Relaxed structures: Sc9Hf6AsN11

A second As atom was put on N sites at different distances from the first, in As-doped Sc3Hf2N4. All runs used one cell of 27 atoms, in which the atoms and the lattice relaxed.

Sc9Hf6AsN11 (Cm), relaxed in r2SCAN:
{"group": "Cm", "cell": {"a": 10.722, "b": 9.85, "c": 7.987, "beta": 120.27}, "sites": [["As", "2a", 0.2113, 0, 0.3019], ["Hf", "2a", 0.1002, 0.5, 0.3859], ["Hf", "2a", 0.4065, 0, 0.6453], ["Hf", "4b", 0.0989, 0.1824, 0.3974], ["Hf", "4b", 0.3936, 0.3346, 0.6102], ["N", "2a", 0.1041, 0.5, 0.907], ["N", "2a", 0.2994, 0.5, 0.6939], ["N", "2a", 0.4031, 0, 0.0985], ["N", "4b", 0.0962, 0.1705, 0.8895], ["N", "4b", 0.199, 0.3372, 0.3036], ["N", "4b", 0.3021, 0.1681, 0.7019], ["N", "4b", 0.401, 0.3356, 0.0992], ["Sc", "2a", 0.2033, 0, 0.8119], ["Sc", "2a", 0.298, 0.5, 0.1963], ["Sc", "2a", 0.4873, 0.5, 0.9833], ["Sc", "4b", 0.0014, 0.3318, 0.0048], ["Sc", "4b", 0.2041, 0.335, 0.8057], ["Sc", "4b", 0.2971, 0.1829, 0.1758]]}

Sc9Hf6AsN11 (Cm), relaxed in PBEsol:
{"group": "Cm", "cell": {"a": 10.632, "b": 9.77, "c": 7.934, "beta": 120.11}, "sites": [["As", "2a", 0.2121, 0, 0.3011], ["Hf", "2a", 0.0997, 0.5, 0.3856], ["Hf", "2a", 0.4067, 0, 0.6454], ["Hf", "4b", 0.0989, 0.1821, 0.397], ["Hf", "4b", 0.3934, 0.3341, 0.6105], ["N", "2a", 0.1048, 0.5, 0.9078], ["N", "2a", 0.2982, 0.5, 0.6934], ["N", "2a", 0.4025, 0, 0.0987], ["N", "4b", 0.0967, 0.1703, 0.8902], ["N", "4b", 0.1995, 0.337, 0.3038], ["N", "4b", 0.3008, 0.1683, 0.7017], ["N", "4b", 0.4014, 0.3362, 0.0994], ["Sc", "2a", 0.2041, 0, 0.8129], ["Sc", "2a", 0.2973, 0.5, 0.1948], ["Sc", "2a", 0.4876, 0.5, 0.9827], ["Sc", "4b", 0.0014, 0.3318, 0.0043], ["Sc", "4b", 0.2047, 0.3352, 0.8074], ["Sc", "4b", 0.2967, 0.1831, 0.1745]]}

Sc9Hf6As2N10 (Cm), close pair, relaxed in r2SCAN:
{"group": "Cm", "cell": {"a": 10.921, "b": 10.045, "c": 8.045, "beta": 119.96}, "sites": [["As", "2a", 0.2133, 0, 0.3038], ["As", "2a", 0.3939, 0, 0.103], ["Hf", "2a", 0.124, 0.5, 0.4131], ["Hf", "2a", 0.4055, 0, 0.6512], ["Hf", "4b", 0.1009, 0.1842, 0.3947], ["Hf", "4b", 0.3952, 0.3337, 0.6127], ["N", "2a", 0.1051, 0.5, 0.9027], ["N", "2a", 0.3052, 0.5, 0.7032], ["N", "4b", 0.0933, 0.1735, 0.8855], ["N", "4b", 0.2011, 0.3378, 0.3064], ["N", "4b", 0.3027, 0.1702, 0.6964], ["N", "4b", 0.4023, 0.3389, 0.1017], ["Sc", "2a", 0.1788, 0, 0.7776], ["Sc", "2a", 0.2973, 0.5, 0.1942], ["Sc", "2a", 0.4868, 0.5, 0.9866], ["Sc", "4b", 0.0042, 0.3204, 0.9971], ["Sc", "4b", 0.2059, 0.336, 0.8066], ["Sc", "4b", 0.2893, 0.1988, 0.1811]]}

Sc9Hf6As2N10 (Cm), close pair, relaxed in PBEsol:
{"group": "Cm", "cell": {"a": 10.819, "b": 9.967, "c": 7.983, "beta": 119.75}, "sites": [["As", "2a", 0.2157, 0, 0.3027], ["As", "2a", 0.3928, 0, 0.1032], ["Hf", "2a", 0.1232, 0.5, 0.4132], ["Hf", "2a", 0.4054, 0, 0.6517], ["Hf", "4b", 0.1009, 0.1832, 0.3937], ["Hf", "4b", 0.3947, 0.3329, 0.6129], ["N", "2a", 0.1057, 0.5, 0.904], ["N", "2a", 0.3049, 0.5, 0.7029], ["N", "4b", 0.0941, 0.1729, 0.886], ["N", "4b", 0.2012, 0.3383, 0.3068], ["N", "4b", 0.3007, 0.1705, 0.6963], ["N", "4b", 0.4027, 0.3395, 0.1016], ["Sc", "2a", 0.1796, 0, 0.7781], ["Sc", "2a", 0.2965, 0.5, 0.1929], ["Sc", "2a", 0.4878, 0.5, 0.9861], ["Sc", "4b", 0.0043, 0.3206, 0.9971], ["Sc", "4b", 0.2063, 0.3364, 0.8085], ["Sc", "4b", 0.289, 0.2003, 0.1799]]}

Sc9Hf6As2N10 (Cm), far pair, relaxed in r2SCAN:
{"group": "Cm", "cell": {"a": 10.983, "b": 10.016, "c": 8.122, "beta": 120.62}, "sites": [["As", "2a", 0.1134, 0.5, 0.9117], ["As", "2a", 0.2017, 0, 0.2862], ["Hf", "2a", 0.1045, 0.5, 0.3817], ["Hf", "2a", 0.3815, 0, 0.6236], ["Hf", "4b", 0.1001, 0.1827, 0.3946], ["Hf", "4b", 0.3949, 0.334, 0.6122], ["N", "2a", 0.3016, 0.5, 0.6887], ["N", "2a", 0.4036, 0, 0.1036], ["N", "4b", 0.0948, 0.1664, 0.8862], ["N", "4b", 0.1992, 0.3365, 0.31], ["N", "4b", 0.2993, 0.1675, 0.6982], ["N", "4b", 0.4033, 0.3316, 0.1016], ["Sc", "2a", 0.2008, 0, 0.8171], ["Sc", "2a", 0.3253, 0.5, 0.2341], ["Sc", "2a", 0.4807, 0.5, 0.9779], ["Sc", "4b", 0.2101, 0.3191, 0.7989], ["Sc", "4b", 0.2963, 0.1837, 0.177], ["Sc", "4b", 0.4954, 0.176, 0.0091]]}

Sc9Hf6As2N10 (Cm), far pair, relaxed in PBEsol:
{"group": "Cm", "cell": {"a": 10.882, "b": 9.932, "c": 8.057, "beta": 120.41}, "sites": [["As", "2a", 0.1138, 0.5, 0.9134], ["As", "2a", 0.2018, 0, 0.2851], ["Hf", "2a", 0.1036, 0.5, 0.3817], ["Hf", "2a", 0.3827, 0, 0.6229], ["Hf", "4b", 0.1006, 0.183, 0.3945], ["Hf", "4b", 0.3947, 0.3335, 0.6127], ["N", "2a", 0.3003, 0.5, 0.6883], ["N", "2a", 0.4027, 0, 0.104], ["N", "4b", 0.0953, 0.1666, 0.8875], ["N", "4b", 0.2004, 0.3364, 0.3097], ["N", "4b", 0.2988, 0.1673, 0.6981], ["N", "4b", 0.4031, 0.3329, 0.1021], ["Sc", "2a", 0.2021, 0, 0.8177], ["Sc", "2a", 0.3246, 0.5, 0.2332], ["Sc", "2a", 0.4807, 0.5, 0.9771], ["Sc", "4b", 0.2104, 0.3194, 0.7999], ["Sc", "4b", 0.2957, 0.1842, 0.1754], ["Sc", "4b", 0.495, 0.1766, 0.0084]]}
